Computed properties of Zr2In (P63/mmc)

The starting structure is a calculated one from the Alexandria database (agm002194173).

The geometry is from r2SCAN (our DFT code, 500 eV cutoff) under symmetry constraints. Single-point runs followed with the hybrid HSE06 (our DFT code). Values from PBEsol (our DFT code) and the machine-learned potential PET-OMAD-S follow a separate relaxation.

Computing times, on virtual CPUs of a shared AMD EPYC server
Method | k-points | One run
r2SCAN (our DFT code) | 9×9×6 | 34 s on 1 CPU
r2SCAN (GPAW) | 9×9×6 | not given
PBEsol (our DFT code) | 9×9×6 | 29 s on 1 CPU
r2SCAN+rVV10+SOC (our DFT code) | 9×9×6 | 72 s on 1 CPU
HSE06 (our DFT code) | 9×9×6 | 46 s on 8 CPUs
PET-OMAD-S | n/a | under 1 s on 1 CPU
One run is the wall time to compute the 6-atom cell from scratch, at fixed geometry with those k-points, plus any analysis of its bands, orbitals and charges, which differs between methods.

HSE06 tends to make a metal's bands too wide and its moments too large, so a GGA is often nearer to measurement. The density of states is a broadened average over interpolated bands, and can be 20% or more from the value at the Fermi level itself.

data_Zr2In
_symmetry_space_group_name_H-M 'P63/mmc'
_symmetry_Int_Tables_number 194
_cell_length_a 5.061
_cell_length_b 5.061
_cell_length_c 6.05
_cell_angle_alpha 90
_cell_angle_beta 90
_cell_angle_gamma 120
loop_
_atom_site_label
_atom_site_fract_x
_atom_site_fract_y
_atom_site_fract_z
Zr1 0 0 0
Zr2 0.3333 0.6667 0.25
In1 0.6667 0.3333 0.25

Formation energy (eV/atom): r2SCAN gives −0.351, PBEsol gives −0.310, PET-OMAD-S gives −0.312
Volume per atom (Å³): r2SCAN gives 22.37, PBEsol gives 21.62, PET-OMAD-S gives 21.61
Bulk modulus (GPa): PBEsol gives 108, PET-OMAD-S gives 101
Density of states at E_F (states/eV per atom): r2SCAN gives 1.01, HSE06 gives 0.80, PBEsol gives 1.08
Shear modulus (GPa): PBEsol gives 51, PET-OMAD-S gives 45
Debye temperature from elasticity (K): PBEsol gives 309, PET-OMAD-S gives 291
Highest phonon at Γ (cm⁻¹): PBEsol gives 207, PET-OMAD-S gives 201

It has no band gap in r2SCAN, and the states at the Fermi level are mainly Zr d. It has none in HSE06 either.

At 0 K, PBEsol finds no imaginary vibration at the zone centre.